Relaxed structures: Cd5Se2Te3

In Cd5Se2Te3, every Cd atom was replaced by Mg or Hg. Each began in the structure of Cd5Se2Te3, and the atoms and the lattice relaxed within its symmetry.

Cd5Se2Te3 (R-3m), unstable to distortion according to a learned potential, relaxed in LDA (VASP):
{"group": "R-3m", "cell": {"a": 4.076, "c": 50.912}, "sites": [["Cd", "3a", 0, 0, 0], ["Cd", "6c", 0, 0, 0.2018], ["Cd", "6c", 0, 0, 0.4038], ["Se", "6c", 0, 0, 0.1008], ["Te", "3b", 0, 0, 0.5], ["Te", "6c", 0, 0, 0.2985]]}

Cd5Se2Te3 (R-3m), unstable to distortion according to a learned potential, relaxed in PBE (CP2K):
{"group": "R-3m", "cell": {"a": 4.214, "c": 52.417}, "sites": [["Cd", "3a", 0, 0, 0], ["Cd", "6c", 0, 0, 0.2017], ["Cd", "6c", 0, 0, 0.4037], ["Se", "6c", 0, 0, 0.1008], ["Te", "3b", 0, 0, 0.5], ["Te", "6c", 0, 0, 0.2985]]}

Hg5Se2Te3 (R-3m), unstable to distortion according to a learned potential, relaxed in PBE (CP2K):
{"group": "R-3m", "cell": {"a": 4.249, "c": 52.595}, "sites": [["Hg", "3a", 0, 0, 0], ["Hg", "6c", 0, 0, 0.2015], ["Hg", "6c", 0, 0, 0.4034], ["Se", "6c", 0, 0, 0.1006], ["Te", "3b", 0, 0, 0.5], ["Te", "6c", 0, 0, 0.2988]]}

Hg5Se2Te3 (R-3m), held on the lattice of Cd5Se2Te3, relaxed in LDA (VASP):
{"group": "R-3m", "cell": {"a": 4.076, "c": 50.909}, "sites": [["Hg", "3a", 0, 0, 0], ["Hg", "6c", 0, 0, 0.2015], ["Hg", "6c", 0, 0, 0.4033], ["Se", "6c", 0, 0, 0.1007], ["Te", "3b", 0, 0, 0.5], ["Te", "6c", 0, 0, 0.2987]]}

Hg5Se2Te3 (R-3m), held on the lattice of Cd5Se2Te3, relaxed in PBE (CP2K):
{"group": "R-3m", "cell": {"a": 4.214, "c": 52.416}, "sites": [["Hg", "3a", 0, 0, 0], ["Hg", "6c", 0, 0, 0.2016], ["Hg", "6c", 0, 0, 0.4034], ["Se", "6c", 0, 0, 0.1007], ["Te", "3b", 0, 0, 0.5], ["Te", "6c", 0, 0, 0.2988]]}
